Crystal record: TaSbNb2C2S2 (Pmm2)

This crystal was built from TaNbCS (Imm2; itself made from TaP by substitution) by making a 1 + 1 superlattice of Ta and Sb (100) planes (on the ordered crystal's own axes).

We optimised the atoms and lattice with plane-wave PBEsol in Quantum ESPRESSO, keeping the symmetry. For comparison we relaxed it with the machine-learned potential SevenNet-0.

Computing times, on virtual CPUs of a shared server
Method | k-points | One run
PBEsol (Quantum ESPRESSO) | 13×13×4 | 6 min on 8 CPUs
r2SCAN (VASP) | 13×13×4 | not given
SevenNet-0 | n/a | under 1 s on 1 CPU
One run is the wall time to compute the 8-atom cell from scratch, at fixed geometry with those k-points, plus any analysis of its bands, orbitals and charges, which differs between methods.

A machine-learned potential finds that this structure, once disturbed, distorts and gains at least 33 meV per atom. The density of states is a broadened average over interpolated bands, and can be 20% or more from the value at the Fermi level itself. The formation energy's elemental references include diamond-cubic C and the S8 molecule.

{"space_group": "Pmm2 (No. 25)", "abc_angstrom": [3.069, 3.111, 12.422], "angles": [90, 90, 90], "sites": [["C", "1b", 0, 0.5, 0.6116], ["C", "1c", 0.5, 0, 0.0394], ["S", "1a", 0, 0, 0.8294], ["S", "1d", 0.5, 0.5, 0.3926], ["Nb", "1b", 0, 0.5, 0.9869], ["Nb", "1c", 0.5, 0, 0.5418], ["Sb", "1a", 0, 0, 0.193], ["Ta", "1d", 0.5, 0.5, 0.7413]]}

At 0 K, SevenNet-0 finds a vibration that is very soft or unstable.

Formation energy (eV/atom): PBEsol gives −0.377, SevenNet-0 gives −0.311
Volume per atom (Å³): PBEsol gives 14.83, SevenNet-0 gives 16.46
Density of states within 0.4 eV of E_F (states/eV per atom): PBEsol gives 0.31

It has no band gap in PBEsol.